Computed properties of CaOsFeP2 (I-4m2)

This crystal was built from CaRuFeP2 (I-4m2) by replacing Ru by Os.

The geometry is from PBEsol (VASP, 500 eV cutoff) under symmetry constraints. Single-point runs followed with the hybrid HSE06 (VASP). Values from the machine-learned potential MACE-MPA-0 and TM (VASP) follow a separate relaxation.

Computing times, on virtual CPUs of a shared Intel Xeon server
Method | k-points | One run
PBEsol (VASP) | 10×10×10 | not given
r2SCAN+SOC (VASP) | 10×10×10 | not given
TM (VASP) | 10×10×10 | not given
HSE06 (VASP) | 8×8×8 | not given
MACE-MPA-0 | n/a | under 1 s on 1 CPU
PBEsol+DMFT (w2dynamics) | 14×14×14 | 8.2 min on 8 CPUs
One run is the wall time to compute the 5-atom cell from scratch, at fixed geometry with those k-points, plus any analysis of its bands, orbitals and charges, which differs between methods. HSE06 (VASP) takes its exact exchange from every second k-point along each axis. DMFT's k-points and times are for primitive cells, which can have fewer atoms, and one run covers its bands and all the iterations of its loop.

The properties listed below are for a state with no moment on Fe. The formation energy's elemental references include orthorhombic P. HSE06 tends to make a metal's bands too wide and its moments too large, so a GGA is often nearer to measurement. TM is Tao and Mo's meta-GGA, which comes from an expansion of the density matrix. The density of states is a broadened average over interpolated bands, and can be 20% or more from the value at the Fermi level itself.

data_CaOsFeP2
_symmetry_space_group_name_H-M 'I-4m2'
_symmetry_Int_Tables_number 119
_cell_length_a 3.938
_cell_length_b 3.938
_cell_length_c 9.669
_cell_angle_alpha 90
_cell_angle_beta 90
_cell_angle_gamma 90
loop_
_atom_site_label
_atom_site_fract_x
_atom_site_fract_y
_atom_site_fract_z
P1 0 0 0.3682
Ca1 0 0 0
Fe1 0 0.5 0.25
Os1 0.5 0 0.25

Property | PBEsol | HSE06 | MACE-MPA-0 | TM
Formation energy (eV/atom) | −0.793 | n/a | −0.722 | −0.705
Volume per atom (Å³) | 14.99 | n/a | 15.62 | 14.96
Bulk modulus (GPa) | 124 | n/a | 87 | n/a
Density of states at E_F (states/eV per atom) | 0.41 | 0.24 | n/a | 0.42
Shear modulus (GPa) | 92 | n/a | 61 | n/a
Debye temperature from elasticity (K) | 461 | n/a | 378 | n/a
Highest phonon at Γ (cm⁻¹) | 434 | n/a | 333 | n/a

It has no band gap in PBEsol, and the states at the Fermi level are mainly Fe d and Os d. It has none in HSE06 either. Local-orbital vdW-DF2 in the program SIESTA disagrees on the volume per atom, giving 17.58 Å³. Dynamical mean-field theory (PBEsol+DMFT in w2dynamics; U = 6.6 eV and J = 0.82 eV on Fe d; a static U of 2 eV on P p) describes the paramagnet at 600 K. Such results depend on U and J, and some true Mott insulators stay metals. The paramagnet is a Fermi liquid. It has a mass enhancement of 1.2 and no large unscreened d moment.

At 0 K, PBEsol finds no imaginary vibration at the zone centre.